Crystal record: Mo4Cu (I4/m)

Mo4Cu was derived from Mo4Ag (I4/m; itself made from Mo by substitution) by replacing Ag by Cu.

The DFT code relaxed the cell in r2SCAN, with the DFT code's soft PAW datasets, plane waves to 500 eV, Gaussian smearing of 0.1 eV. A copy was also relaxed with PBEsol.

Computing times, on virtual CPUs of a shared AMD EPYC server
Method | k-points | One run
r2SCAN | 13×13×13 | 1.8 min on 1 CPU
PBEsol | 13×13×13 | 59 s on 1 CPU
r2SCAN+SOC | 13×13×13 | 67 s on 4 CPUs
HSE06 | 11×11×11 | 47 s on 12 CPUs
HISS | 11×11×11 | 57 s on 12 CPUs
One run is the wall time to compute the 5-atom cell from scratch, at fixed geometry with those k-points, plus any analysis of its bands, orbitals and charges, which differs between methods.

The plasma energy is the unscreened one, from the bands' slopes on the Fermi surface, which was sampled on a fine grid of its own, and not on the k-mesh. It is not the plasmon's energy, which is shifted by transitions between bands. Among metals that have been measured, Drude fits to optical data mostly come within 10% of such values for simple and noble metals. They are up to about 40% lower for transition metals and their compounds, and lower still for strongly correlated ones. The mean over directions is a root mean square. The resistivity is only the part that phonons cause in a perfect, ordered crystal, by the Boltzmann equation with harmonic phonons and no thermal expansion. In tests, half of 74 compounds measured 1.1 to 2 times r2SCAN's value, or 1.2 to 2.1 times PBEsol's, in part from their defects. A quarter measured more, carbides often several times as much, and a few about a third less than was computed. With a mean free path under about 3 nm a real metal's resistivity begins to saturate. That is left out, and may be why PBEsol puts titanium's and vanadium's about 25% high. Vanadium's is 60% high in r2SCAN, which makes its coupling too strong. The mean over directions is the inverse of the mean conductivity, and is near a polycrystal's value.

The crystal is tetragonal, I4/m (No. 87), with a = 6.869 Å, c = 3.178 Å. Its sites are Mo 8h (0.392, 0.197, 0); Cu 2a (0, 0, 0).

Formation energy (eV/atom): r2SCAN gives 0.244, PBEsol gives 0.228
Volume per atom (Å³): r2SCAN gives 14.99, PBEsol gives 14.71
Resistivity from phonons at 300 K (mean over directions), in μΩ cm: r2SCAN gives 38.4, PBEsol gives 39.1
Drude plasma energy (mean over directions), in eV: r2SCAN gives 4.91, PBEsol gives 4.82

It has no band gap in r2SCAN, and the states at the Fermi level are mainly Mo d. It has none in HSE06 or HISS either.

At 0 K, r2SCAN finds no imaginary vibration in a supercell of 320 atoms. In r2SCAN it is unstable against its elements.